Relaxed structures: W3MoS4Te4

In W3MoS4Te4, every Mo atom was replaced by Zr, Nb or Sn. Each began in the structure of W3MoS4Te4, and the atoms and the lattice relaxed within its symmetry.

W3MoS4Te4 (P3m1), relaxed in r2SCAN+D3(BJ) (VASP):
{"group": "P3m1", "cell": {"a": 3.344, "c": 26.275}, "sites": [["Mo", "1a", 0, 0, 0.1308], ["S", "1a", 0, 0, 0.4361], ["S", "1a", 0, 0, 0.9366], ["S", "1c", "2/3", "1/3", 0.1866], ["S", "1c", "2/3", "1/3", 0.6864], ["Te", "1a", 0, 0, 0.3077], ["Te", "1a", 0, 0, 0.8082], ["Te", "1c", "2/3", "1/3", 0.0586], ["Te", "1c", "2/3", "1/3", 0.5579], ["W", "1a", 0, 0, 0.6303], ["W", "1c", "2/3", "1/3", 0.3801], ["W", "1c", "2/3", "1/3", 0.8806]]}

W3ZrS4Te4 (P3m1), relaxed in PBE+D3(BJ) (VASP):
{"group": "P3m1", "cell": {"a": 3.365, "c": 25.992}, "sites": [["S", "1a", 0, 0, 0.4406], ["S", "1a", 0, 0, 0.9318], ["S", "1c", "2/3", "1/3", 0.197], ["S", "1c", "2/3", "1/3", 0.686], ["Te", "1a", 0, 0, 0.3107], ["Te", "1a", 0, 0, 0.8019], ["Te", "1c", "2/3", "1/3", 0.0504], ["Te", "1c", "2/3", "1/3", 0.5561], ["W", "1a", 0, 0, 0.6295], ["W", "1c", "2/3", "1/3", 0.3842], ["W", "1c", "2/3", "1/3", 0.8754], ["Zr", "1a", 0, 0, 0.1364]]}
